YLuHf4C3N3 (P2/m)

This crystal was built from YHf2N3 (P-3m1) by making a 1 + 1 superlattice of N and C (11-20) planes (on the ordered crystal's own axes), then replacing 50% of the Y by Lu in an ordered pattern.

How was it computed?
We optimised the atoms and lattice with plane-wave r2SCAN in VASP, keeping the symmetry. For comparison we relaxed it with PBEsol (VASP) and the machine-learned potential SevenNet-l3i5.

Computing times, on virtual CPUs of a shared AMD EPYC server
Method | k-points | One run
r2SCAN (VASP) | 9×6×4 | not given
r2SCAN (GPAW) | 9×6×4 | 17 min on 8 CPUs
PBEsol (VASP) | 9×6×4 | not given
rMS-RPBEl (VASP) | 9×6×4 | not given
HSE06 (VASP) | 10×6×4 | not given
SevenNet-l3i5 | n/a | under 1 s on 1 CPU
One run is the wall time to compute the 12-atom cell from scratch, at fixed geometry with those k-points, plus any analysis of its bands, orbitals and charges, which differs between methods. HSE06 (VASP) takes its exact exchange from every second k-point along each axis.

The formation energy's elemental references include diamond-cubic C. The density of states is a broadened average over interpolated bands, and can be 20% or more from the value at the Fermi level itself. The k-mesh alone can make changes of about 3% in the density of states, so its trend here is hardly resolved.

Where are the atoms?
Monoclinic, P2/m (No. 10), with a = 5.697 Å, b = 3.299 Å, c = 8.155 Å, β = 90.2°
C 1c (0, 0, 1/2), 2m (0.332, 0, 0.185)
N 1h (1/2, 1/2, 1/2), 2n (0.166, 1/2, 0.816)
Lu 1a (0, 0, 0)
Y 1e (1/2, 1/2, 0)
Hf 2m (0.334, 0, 0.665), 2n (0.166, 1/2, 0.338)

What does the calculation predict?
Property | Method and value
Formation energy (eV/atom) | r2SCAN gives −1.564, PBEsol gives −1.445, SevenNet-l3i5 gives −1.344
Volume per atom (Å³) | r2SCAN gives 12.77, PBEsol gives 12.51, SevenNet-l3i5 gives 12.96
Bulk modulus (GPa) | SevenNet-l3i5 gives 204
Density of states within 0.4 eV of E_F (states/eV per atom) | r2SCAN gives 0.15, PBEsol gives 0.16

It has no band gap in r2SCAN. It has none in HSE06 either.

What is known of its stability?
At 0 K, SevenNet-l3i5 finds no imaginary vibration in a supercell of 24 atoms. Its r2SCAN energy of mixing from Y2Hf4C3N3 and Lu2Hf4C3N3 in the P2/m structure is +11 meV/atom.